Computed properties of IrPt3Al6 (P3m1)

IrPt3Al6 was modelled from CoPt3Al6 (P3m1; itself made from CoCu3Al6 by substitution) by replacing Co by Ir.

PBEsol: plane-wave DFT (VASP), gave the structure
PET-OMat-S: machine-learned potential, relaxed for itself

Computing times, on virtual CPUs of a shared server
Method | k-points | One run
PBEsol (VASP) | 9×9×3 | 2.1 min on 1 CPU
r2SCAN (VASP) | 9×9×3 | 7.4 min on 2 CPUs
PET-OMat-S | n/a | under 1 s on 1 CPU
One run is the wall time to compute the 10-atom cell from scratch, at fixed geometry with those k-points, plus any analysis of its bands, orbitals and charges, which differs between methods.

The density of states is a broadened average over interpolated bands, and can be 20% or more from the value at the Fermi level itself.

The crystal is trigonal (P3m1). Its primitive cell in fractional coordinates:
a, b, c = 4.183, 4.183, 10.405 Å; α, β, γ = 90°, 90°, 120°
Al 0 0 0.8175
Al 0 0 0.3247
Al 0.6667 0.3333 0.675
Al 0.6667 0.3333 0.1773
Al 0.3333 0.6667 0.9979
Al 0.3333 0.6667 0.5133
Ir 0 0 0.5791
Pt 0 0 0.0821
Pt 0.6667 0.3333 0.9177
Pt 0.6667 0.3333 0.4153

Property | Method and value
Formation energy (eV/atom) | PBEsol gives −0.950, PET-OMat-S gives −0.953
Volume per atom (Å³) | PBEsol gives 15.77, PET-OMat-S gives 16.15
Bulk modulus (GPa) | PET-OMat-S gives 153
Density of states at E_F (states/eV per atom) | PBEsol gives 0.25

It has no band gap in PBEsol.

At 0 K, PET-OMat-S finds no imaginary vibration in a supercell of 40 atoms.